Relaxed structures: TiNbMo3Al3

Shear strain was applied to TiNbMo3Al3 between [100] and [001]. The strain is the decrease of the right angle between them, in hundredths of a radian. Indices refer to the conventional cell of the ordered crystal (Pmm2). Only the atoms relaxed in the strained cells.

TiNbMo3Al3 (Pmm2), +1.5% shear strain between [100] and [001], relaxed in r2SCAN (VASP):
{"group": "Pm", "cell": {"a": 3.382, "b": 4.276, "c": 8.695, "beta": 90.86}, "sites": [["Al", "1a", 0.4997, 0, 0.747], ["Al", "1b", 0.0004, 0.5, 0.2421], ["Al", "1b", 0.9996, 0.5, 0.7517], ["Mo", "1a", 0.5006, 0, 0.2611], ["Mo", "1a", 0.9967, 0, 0.5031], ["Mo", "1b", 0.5014, 0.5, 0.9894], ["Nb", "1a", 0.0027, 0, 0.003], ["Ti", "1b", 0.499, 0.5, 0.5027]]}

TiNbMo3Al3 (Pmm2), +1.5% shear strain between [100] and [001], relaxed in PBEsol (VASP):
{"group": "Pm", "cell": {"a": 3.356, "b": 4.256, "c": 8.652, "beta": 90.86}, "sites": [["Al", "1a", 0.4996, 0, 0.7472], ["Al", "1b", 0.0005, 0.5, 0.2426], ["Al", "1b", 0.9995, 0.5, 0.7513], ["Mo", "1a", 0.5007, 0, 0.261], ["Mo", "1a", 0.9966, 0, 0.5022], ["Mo", "1b", 0.5014, 0.5, 0.9897], ["Nb", "1a", 0.0027, 0, 0.0038], ["Ti", "1b", 0.4991, 0.5, 0.5021]]}

TiNbMo3Al3 (Pmm2), +3% shear strain between [100] and [001], relaxed in r2SCAN (VASP):
{"group": "Pm", "cell": {"a": 3.382, "b": 4.276, "c": 8.696, "beta": 91.72}, "sites": [["Al", "1a", 0.4994, 0, 0.747], ["Al", "1b", 0.0007, 0.5, 0.242], ["Al", "1b", 0.9993, 0.5, 0.7517], ["Mo", "1a", 0.5012, 0, 0.2611], ["Mo", "1a", 0.9933, 0, 0.5034], ["Mo", "1b", 0.5027, 0.5, 0.9893], ["Nb", "1a", 0.0054, 0, 0.0028], ["Ti", "1b", 0.4979, 0.5, 0.5026]]}

TiNbMo3Al3 (Pmm2), +3% shear strain between [100] and [001], relaxed in PBEsol (VASP):
{"group": "Pm", "cell": {"a": 3.356, "b": 4.256, "c": 8.653, "beta": 91.72}, "sites": [["Al", "1a", 0.4993, 0, 0.7473], ["Al", "1b", 0.001, 0.5, 0.2426], ["Al", "1b", 0.999, 0.5, 0.7513], ["Mo", "1a", 0.5013, 0, 0.261], ["Mo", "1a", 0.9932, 0, 0.5025], ["Mo", "1b", 0.5027, 0.5, 0.9897], ["Nb", "1a", 0.0054, 0, 0.0036], ["Ti", "1b", 0.4981, 0.5, 0.5021]]}

TiNbMo3Al3 (Pmm2), +4.5% shear strain between [100] and [001], relaxed in r2SCAN (VASP):
{"group": "Pm", "cell": {"a": 3.383, "b": 4.276, "c": 8.697, "beta": 92.58}, "sites": [["Al", "1a", 0.499, 0, 0.7471], ["Al", "1b", 0.0012, 0.5, 0.2419], ["Al", "1b", 0.9989, 0.5, 0.7517], ["Mo", "1a", 0.5019, 0, 0.261], ["Mo", "1a", 0.9898, 0, 0.5038], ["Mo", "1b", 0.5041, 0.5, 0.9893], ["Nb", "1a", 0.0082, 0, 0.0026], ["Ti", "1b", 0.4968, 0.5, 0.5025]]}

TiNbMo3Al3 (Pmm2), +4.5% shear strain between [100] and [001], relaxed in PBEsol (VASP):
{"group": "Pm", "cell": {"a": 3.356, "b": 4.256, "c": 8.654, "beta": 92.58}, "sites": [["Al", "1a", 0.4989, 0, 0.7474], ["Al", "1b", 0.0016, 0.5, 0.2425], ["Al", "1b", 0.9984, 0.5, 0.7513], ["Mo", "1a", 0.5021, 0, 0.2609], ["Mo", "1a", 0.9895, 0, 0.5029], ["Mo", "1b", 0.5042, 0.5, 0.9896], ["Nb", "1a", 0.0082, 0, 0.0034], ["Ti", "1b", 0.497, 0.5, 0.502]]}
